Relaxed structures: BaPbZr2O6

Shear strain was applied to BaPbZr2O6 between [001] and [100]. The strain is the decrease of the right angle between them, in hundredths of a radian. Only the atoms relaxed in the strained cells.

BaPbZr2O6 (Pmm2), +2.25% shear strain between [001] and [100], relaxed in PBE (Quantum ESPRESSO):
{"group": "Pm", "cell": {"a": 4.213, "b": 8.419, "c": 4.256, "beta": 91.29}, "sites": [["Ba", "1b", 0.9969, 0.5, 0.052], ["O", "1a", 0.5092, 0, 0.4857], ["O", "1b", 0.5035, 0.5, 0.5268], ["O", "2c", 0.0024, 0.2449, 0.5063], ["O", "2c", 0.508, 0.2591, 0.0266], ["Pb", "1a", 0.9735, 0, 0.146], ["Zr", "2c", 0.4981, 0.25, 0.5519]]}

BaPbZr2O6 (Pmm2), +4.5% shear strain between [001] and [100], relaxed in PBE (Quantum ESPRESSO):
{"group": "Pm", "cell": {"a": 4.214, "b": 8.419, "c": 4.257, "beta": 92.58}, "sites": [["Ba", "1b", 0.994, 0.5, 0.052], ["O", "1a", 0.5181, 0, 0.4911], ["O", "1b", 0.507, 0.5, 0.527], ["O", "2c", 0.0047, 0.2467, 0.5074], ["O", "2c", 0.5149, 0.2569, 0.0272], ["Pb", "1a", 0.9492, 0, 0.1392], ["Zr", "2c", 0.4963, 0.2499, 0.551]]}

BaPbZr2O6 (Pmm2), +6.75% shear strain between [001] and [100], relaxed in PBE (Quantum ESPRESSO):
{"group": "Pm", "cell": {"a": 4.215, "b": 8.419, "c": 4.258, "beta": 93.87}, "sites": [["Ba", "1b", 0.9915, 0.5, 0.052], ["O", "1a", 0.5261, 0, 0.4972], ["O", "1b", 0.5101, 0.5, 0.5267], ["O", "2c", 0.0067, 0.2491, 0.5092], ["O", "2c", 0.5199, 0.2543, 0.0276], ["Pb", "1a", 0.9296, 0, 0.1316], ["Zr", "2c", 0.4948, 0.2499, 0.5496]]}
